Relaxed structures: PtPdSe4

A uniaxial stress strained PtPdSe4 along [001]. Positive strain is tensile. Indices refer to the conventional cell of the ordered crystal (P21/c). The atoms and the rest of the lattice relaxed, so that the only stress is the imposed one.

PtPdSe4 (P21/c), -1.6% uniaxial strain along [001], relaxed in PBEsol (GPAW):
{"group": "P2_1/c", "cell": {"a": 7.864, "b": 5.74, "c": 5.77, "beta": 90.55}, "sites": [["Pd", "2d", 0.5, 0, 0.5], ["Pt", "2a", 0, 0, 0], ["Se", "4e", 0.0962, 0.1133, 0.3829], ["Se", "4e", 0.4048, 0.612, 0.3817]]}

PtPdSe4 (P21/c), -0.8% uniaxial strain along [001], relaxed in PBEsol (GPAW):
{"group": "P2_1/c", "cell": {"a": 7.818, "b": 5.737, "c": 5.817, "beta": 90.64}, "sites": [["Pd", "2d", 0.5, 0, 0.5], ["Pt", "2a", 0, 0, 0], ["Se", "4e", 0.0958, 0.1134, 0.3818], ["Se", "4e", 0.4054, 0.6121, 0.3803]]}

PtPdSe4 (P21/c), +0.8% uniaxial strain along [001], relaxed in PBEsol (GPAW):
{"group": "P2_1/c", "cell": {"a": 7.724, "b": 5.732, "c": 5.911, "beta": 90.8}, "sites": [["Pd", "2d", 0.5, 0, 0.5], ["Pt", "2a", 0, 0, 0], ["Se", "4e", 0.095, 0.1137, 0.3797], ["Se", "4e", 0.4065, 0.6122, 0.3779]]}

PtPdSe4 (P21/c), +1.6% uniaxial strain along [001], relaxed in PBEsol (GPAW):
{"group": "P2_1/c", "cell": {"a": 7.456, "b": 5.765, "c": 5.958, "beta": 90.25}, "sites": [["Pd", "2d", 0.5, 0, 0.5], ["Pt", "2a", 0, 0, 0], ["Se", "4e", 0.097, 0.1142, 0.3783], ["Se", "4e", 0.4046, 0.6126, 0.3791]]}

PtPdSe4 (P21/c), +1.6% uniaxial strain along [001], other dimensions held, relaxed in PBEsol (GPAW):
{"group": "P2_1/c", "cell": {"a": 7.77, "b": 5.734, "c": 5.958, "beta": 90.73}, "sites": [["Pd", "2d", 0.5, 0, 0.5], ["Pt", "2a", 0, 0, 0], ["Se", "4e", 0.0933, 0.114, 0.3784], ["Se", "4e", 0.4082, 0.6124, 0.377]]}
